Crystal record: SnV2S2Se4 (C2/m)

This crystal was derived from PdV2S2Se4 (C2/m) by replacing Pd by Sn.

How was it computed?
r2SCAN+D3(BJ): meta-GGA DFT (our DFT code), gave the structure
HSE06+D3(BJ): hybrid DFT (our DFT code), at the r2SCAN+D3(BJ) geometry
rVV10: plane-wave DFT (our DFT code), relaxed for itself

Computing times, on virtual CPUs of a shared Intel Xeon server
Method | k-points | One run
r2SCAN+D3(BJ) (our DFT code) | 10×10×10 | 2.3 min on 4 CPUs
r2SCAN+D3(BJ) (VASP) | 10×10×10 | not given
rVV10 (our DFT code) | 10×10×10 | 88 s on 6 CPUs
r2SCAN (our DFT code) | 10×10×10 | 2.8 min on 2 CPUs
HSE06+D3(BJ) (our DFT code) | 10×10×10 | 3.3 min on 16 CPUs
PBEsol+DMFT (w2dynamics) | 12×12×4 | not given
One run is the wall time to compute the 9-atom cell from scratch, at fixed geometry with those k-points, plus any analysis of its bands, orbitals and charges, which differs between methods. DMFT's k-points and times are for primitive cells, which can have fewer atoms, and one run covers its bands and all the iterations of its loop.

The formation energy's elemental references include the S8 molecule. HSE06+D3(BJ) tends to make a metal's bands too wide and its moments too large, so a GGA is often nearer to measurement. The density of states is a broadened average over interpolated bands, and can be 20% or more from the value at the Fermi level itself.

What does the calculation predict?
Property | r2SCAN+D3(BJ) | HSE06+D3(BJ) | rVV10
Formation energy (eV/atom) | −0.603 | n/a | −0.517
Volume per atom (Å³) | 20.58 | n/a | 21.66
Density of states at E_F (states/eV per atom) | 0.41 | 0.24 | 0.49

It has no band gap in r2SCAN+D3(BJ), and the states at the Fermi level are mainly V d and Se p. It has none in HSE06+D3(BJ) either. Dynamical mean-field theory (PBEsol+DMFT in w2dynamics; U = 4.9 eV and J = 0.64 eV on V d; a static U of 3 eV on S p and 3 eV on Se p) describes the paramagnet at 600 K. Such results depend on U and J, and some true Mott insulators stay metals. The paramagnet is a Fermi liquid. It has a mass enhancement of 1.2 and no large unscreened d moment.

Where are the atoms?
The crystal is monoclinic (C2/m). Its primitive cell in JSON:
{"lattice_angstrom": [[0.0, -3.1369, 0.0], [-5.9946, 1.5684, -0.4703], [-2.0695, 1.5684, -10.0114]], "species": ["S", "S", "V", "V", "Se", "Se", "Se", "Se", "Sn"], "fractional": [[0.7704, 0.6931, 0.8476], [0.2296, 0.3069, 0.1524], [0.6913, 0.0787, 0.3039], [0.3087, 0.9213, 0.6961], [0.9765, 0.2313, 0.7218], [0.0235, 0.7687, 0.2782], [0.6621, 0.7763, 0.5478], [0.3379, 0.2237, 0.4522], [0.0, 0.0, 0.0]]}